Relaxed structures: Zr3Fe2Cu

Biaxial strain was applied to Zr3Fe2Cu in the (001) plane. Positive strain is tensile. The atoms and the rest of the lattice relaxed, so that the only stress is the imposed one.

Zr3Fe2Cu (Cmmm), relaxed in PBEsol (VASP):
{"group": "Cmmm", "cell": {"a": 4.511, "b": 13.424, "c": 3.125}, "sites": [["Cu", "2c", 0, 0.5, 0.5], ["Fe", "4j", 0, 0.1671, 0.5], ["Zr", "2a", 0, 0, 0], ["Zr", "4i", 0, 0.3295, 0]]}

Zr3Fe2Cu (Cmmm), -1% biaxial strain in the (001) plane, relaxed in r2SCAN (VASP):
{"group": "Cmmm", "cell": {"a": 4.497, "b": 13.443, "c": 3.178}, "sites": [["Cu", "2c", 0, 0.5, 0.5], ["Fe", "4j", 0, 0.1674, 0.5], ["Zr", "2a", 0, 0, 0], ["Zr", "4i", 0, 0.3305, 0]]}

Zr3Fe2Cu (Cmmm), -1% biaxial strain in the (001) plane, relaxed in PBEsol (VASP):
{"group": "Cmmm", "cell": {"a": 4.466, "b": 13.29, "c": 3.155}, "sites": [["Cu", "2c", 0, 0.5, 0.5], ["Fe", "4j", 0, 0.1668, 0.5], ["Zr", "2a", 0, 0, 0], ["Zr", "4i", 0, 0.3299, 0]]}

Zr3Fe2Cu (Cmmm), +1% biaxial strain in the (001) plane, relaxed in r2SCAN (VASP):
{"group": "Cmmm", "cell": {"a": 4.588, "b": 13.715, "c": 3.132}, "sites": [["Cu", "2c", 0, 0.5, 0.5], ["Fe", "4j", 0, 0.168, 0.5], ["Zr", "2a", 0, 0, 0], ["Zr", "4i", 0, 0.3299, 0]]}

Zr3Fe2Cu (Cmmm), +1% biaxial strain in the (001) plane, relaxed in PBEsol (VASP):
{"group": "Cmmm", "cell": {"a": 4.556, "b": 13.558, "c": 3.099}, "sites": [["Cu", "2c", 0, 0.5, 0.5], ["Fe", "4j", 0, 0.1674, 0.5], ["Zr", "2a", 0, 0, 0], ["Zr", "4i", 0, 0.3292, 0]]}

Zr3Fe2Cu (Cmmm), +2% biaxial strain in the (001) plane, relaxed in r2SCAN (VASP):
{"group": "Cmmm", "cell": {"a": 4.633, "b": 13.851, "c": 3.111}, "sites": [["Cu", "2c", 0, 0.5, 0.5], ["Fe", "4j", 0, 0.1683, 0.5], ["Zr", "2a", 0, 0, 0], ["Zr", "4i", 0, 0.3295, 0]]}

Zr3Fe2Cu (Cmmm), +2% biaxial strain in the (001) plane, relaxed in PBEsol (VASP):
{"group": "Cmmm", "cell": {"a": 4.601, "b": 13.692, "c": 3.076}, "sites": [["Cu", "2c", 0, 0.5, 0.5], ["Fe", "4j", 0, 0.1677, 0.5], ["Zr", "2a", 0, 0, 0], ["Zr", "4i", 0, 0.3288, 0]]}

Zr3Fe2Cu (Cmmm), +2% biaxial strain in the (001) plane, other dimensions held, relaxed in r2SCAN (VASP):
{"group": "Cmmm", "cell": {"a": 4.633, "b": 13.851, "c": 3.154}, "sites": [["Cu", "2c", 0, 0.5, 0.5], ["Fe", "4j", 0, 0.1681, 0.5], ["Zr", "2a", 0, 0, 0], ["Zr", "4i", 0, 0.3296, 0]]}

Zr3Fe2Cu (Cmmm), +2% biaxial strain in the (001) plane, other dimensions held, relaxed in PBEsol (VASP):
{"group": "Cmmm", "cell": {"a": 4.601, "b": 13.692, "c": 3.125}, "sites": [["Cu", "2c", 0, 0.5, 0.5], ["Fe", "4j", 0, 0.1677, 0.5], ["Zr", "2a", 0, 0, 0], ["Zr", "4i", 0, 0.3289, 0]]}
